Computed properties of Sc3Co6In2Ga (C2/m)

Sc3Co6In2Ga was derived from ScCo2In (P4/mmm) by replacing 33.3% of the In by Cd in an ordered pattern, then replacing Cd by Ga.

Method
r2SCAN: meta-GGA DFT, gave the structure
HSE06: hybrid DFT, relaxed for itself
PBEsol: plane-wave DFT, relaxed for itself
HISS+SOC: hybrid DFT, relaxed for itself

Computing times, on virtual CPUs of a shared AMD EPYC server
Method | k-points | One run
r2SCAN | 6×6×5 | 1.8 min on 1 CPU
PBEsol | 6×6×5 | 75 s on 1 CPU
r2SCAN+rVV10 | 6×6×5 | 79 s on 1 CPU
HSE06 | 6×6×5 | 2.3 min on 8 CPUs
HISS+SOC | 6×6×5 | 22 min on 16 CPUs
One run is the wall time to compute the 12-atom cell from scratch, at fixed geometry with those k-points, plus any analysis of its bands, orbitals and charges, which differs between methods.

The properties listed below are for a state with no moment on Co. HSE06 tends to make a metal's bands too wide and its moments too large, so a GGA is often nearer to measurement. HISS+SOC tends to make a metal's bands too wide and its moments too large, so a GGA is often nearer to measurement. HISS is a doubly range-separated hybrid on PBE, with exact exchange only at middle range. The density of states is a broadened average over interpolated bands, and can be 20% or more from the value at the Fermi level itself.

Structure
The crystal is monoclinic (C2/m). Its primitive cell in extended XYZ format, in Å:
12
Lattice="4.1897 0.0036 3.2163 0.0036 4.1897 3.2163 -4.1788 -4.1788 3.1974" pbc="T T T"
Sc -4.156 -4.156 3.188
Sc -0.018 -0.018 3.219
Sc 0.01 0.01 6.42
Co -4.102 -2.084 4.761
Co -0.068 2.1 4.863
Co 0.008 -2.085 4.812
Co -2.084 -4.102 4.761
Co 2.1 -0.068 4.863
Co -2.085 0.008 4.812
Ga -2.087 -2.087 3.204
In 2.088 2.088 3.254
In 2.11 2.11 6.389

Properties
Property | r2SCAN | HSE06 | PBEsol | HISS+SOC
Formation energy (eV/atom) | −0.158 | −0.041 | −0.288 | n/a
Volume per atom (Å³) | 14.05 | 13.99 | 13.80 | 13.84
Bulk modulus (GPa) | n/a | n/a | 151 | n/a
Density of states within 0.4 eV of E_F (states/eV per atom) | 0.42 | 0.22 | 0.48 | 0.18
Shear modulus (GPa) | n/a | n/a | 72 | n/a
Debye temperature from elasticity (K) | n/a | n/a | 418 | n/a

It has no band gap in r2SCAN, and the states at the Fermi level are mainly Co d. It has none in HSE06 or HISS+SOC either.

Stability
At 0 K, r2SCAN finds no imaginary vibration at the zone centre.